Relaxed structures: Nb6Mo5Co

One point defect at a time was put into Nb6Mo5Co: Co-on-Nb antisite (next to 1 Co and 7 Mo); Mo vacancy (site 2 of 3). The perfect cell has 24 atoms. Its lattice was held, and the atoms relaxed.

Nb6Mo5Co (C2/m), relaxed in r2SCAN:
{"group": "C2/m", "cell": {"a": 7.813, "b": 13.579, "c": 4.512, "beta": 125.27}, "sites": [["Co", "2b", 0, 0.5, 0], ["Mo", "2c", 0, 0, 0.5], ["Mo", "4g", 0, 0.1669, 0], ["Mo", "4h", 0, 0.3367, 0.5], ["Nb", "4i", 0.2493, 0.5, 0.7491], ["Nb", "8j", 0.2499, 0.3339, 0.2498]]}

Nb6Mo5Co (C2/m), relaxed in PBEsol:
{"group": "C2/m", "cell": {"a": 7.755, "b": 13.468, "c": 4.48, "beta": 125.29}, "sites": [["Co", "2b", 0, 0.5, 0], ["Mo", "2c", 0, 0, 0.5], ["Mo", "4g", 0, 0.1669, 0], ["Mo", "4h", 0, 0.3364, 0.5], ["Nb", "4i", 0.249, 0.5, 0.7488], ["Nb", "8j", 0.2498, 0.3341, 0.2497]]}

A neutral Co-on-Nb antisite (next to 1 Co and 7 Mo) in Nb6Mo5Co (C2/m), 24-atom cell, spin-polarized, relaxed in r2SCAN:
24
Lattice="4.5115 6.3788 0 4.5115 -6.3788 0 -2.2558 -3.1894 -6.7895" pbc="T T T"
Mo 2.257 -6.365 -4.551
Nb 4.511 -4.787 -4.547
Mo 2.252 -3.166 -4.504
Nb 0.012 -1.589 -4.503
Nb 4.504 -1.591 -4.535
Mo 2.256 -0.015 -4.528
Nb 4.511 1.599 -4.537
Mo 2.26 3.177 -4.515
Co 2.256 -1.6 -2.258
Mo 0.032 -0.015 -2.257
Mo 4.481 -0.015 -2.265
Nb 2.257 -4.738 -2.248
Mo 4.479 -3.186 -2.237
Nb 6.763 -1.604 -2.247
Nb 2.255 1.561 -2.249
Mo 4.538 3.196 -2.231
Nb 4.53 -4.774 -0.002
Co 2.252 -3.177 -0.014
Nb 4.483 -1.607 -0.029
Mo 2.262 -0.023 -0.016
Mo 6.762 0.008 -0.014
Nb 4.497 1.605 -0.002
Co 2.259 3.185 -0.001
Nb 4.536 4.786 -0.026

A neutral Co-on-Nb antisite (next to 1 Co and 7 Mo) in Nb6Mo5Co (C2/m), 24-atom cell, spin-polarized, relaxed in PBEsol:
24
Lattice="4.4796 6.33 0 4.4796 -6.33 0 -2.2398 -3.165 -6.7342" pbc="T T T"
Nb 2.259 -7.905 -6.732
Nb 2.223 -1.576 -6.733
Co 4.478 -0.017 -6.716
Mo 2.241 -6.317 -4.509
Nb 4.475 -4.75 -4.514
Mo 2.237 -3.147 -4.47
Nb 0.016 -1.579 -4.456
Nb 4.466 -1.582 -4.491
Mo 2.239 -0.008 -4.505
Nb 4.484 1.587 -4.494
Mo 2.245 3.154 -4.48
Co 2.241 -1.556 -2.293
Nb 2.242 -4.688 -2.22
Mo 4.455 -3.168 -2.212
Nb 6.714 -1.585 -2.227
Mo 0.03 -0.014 -2.236
Mo 4.45 -0.012 -2.244
Nb 2.238 1.54 -2.238
Mo 4.5 3.17 -2.207
Nb 4.427 -1.598 -0.04
Mo 2.246 -0.015 -0.01
Mo 6.714 0.002 -0.013
Co 2.242 3.163 -0.002
Nb 4.529 4.746 -0.037

A neutral Mo vacancy (site 2 of 3) in Nb6Mo5Co (C2/m), 24-atom cell, relaxed in r2SCAN:
23
Lattice="4.5115 6.3788 0 4.5115 -6.3788 0 -2.2558 -3.1894 -6.7895" pbc="T T T"
Nb 2.248 -7.962 -6.784
Nb 2.245 -4.759 -6.775
Mo 0.004 -3.19 -6.786
Mo 4.508 -3.188 -6.786
Nb 2.267 -1.62 -6.775
Co 0 0 -6.778
Co 4.512 0 -6.782
Nb 2.263 1.583 -6.784
Mo 2.256 -6.376 -4.577
Mo 2.255 -0.003 -4.577
Nb 4.471 -4.765 -4.53
Nb 0.04 -1.614 -4.53
Nb 4.474 -1.614 -4.529
Nb 4.549 1.614 -4.529
Mo 2.256 3.189 -4.522
Nb 2.251 -4.769 -2.288
Nb 2.26 -1.61 -2.288
Nb 6.766 -1.592 -2.261
Mo 0 0 -2.273
Mo 4.512 0 -2.267
Nb 2.257 1.592 -2.261
Mo 4.504 -3.185 -2.214
Mo 4.519 3.185 -2.214

A neutral Mo vacancy (site 2 of 3) in Nb6Mo5Co (C2/m), 24-atom cell, relaxed in PBEsol:
23
Lattice="4.4796 6.33 0 4.4796 -6.33 0 -2.2398 -3.165 -6.7342" pbc="T T T"
Nb 2.234 -7.9 -6.73
Nb 2.23 -4.725 -6.718
Mo 0.003 -3.169 -6.733
Mo 4.476 -3.161 -6.733
Nb 2.25 -1.605 -6.718
Co 0 0 -6.721
Co 4.48 0 -6.726
Nb 2.246 1.57 -6.73
Mo 2.24 -6.331 -4.537
Nb 4.44 -4.728 -4.495
Nb 0.04 -1.602 -4.495
Nb 4.443 -1.6 -4.494
Mo 2.239 0.001 -4.537
Nb 4.516 1.6 -4.494
Mo 2.24 3.165 -4.486
Nb 2.235 -4.732 -2.265
Nb 2.244 -1.598 -2.265
Mo 0 0 -2.256
Mo 4.473 -3.16 -2.197
Nb 6.718 -1.581 -2.242
Mo 4.48 0 -2.248
Nb 2.241 1.581 -2.242
Mo 4.486 3.16 -2.197
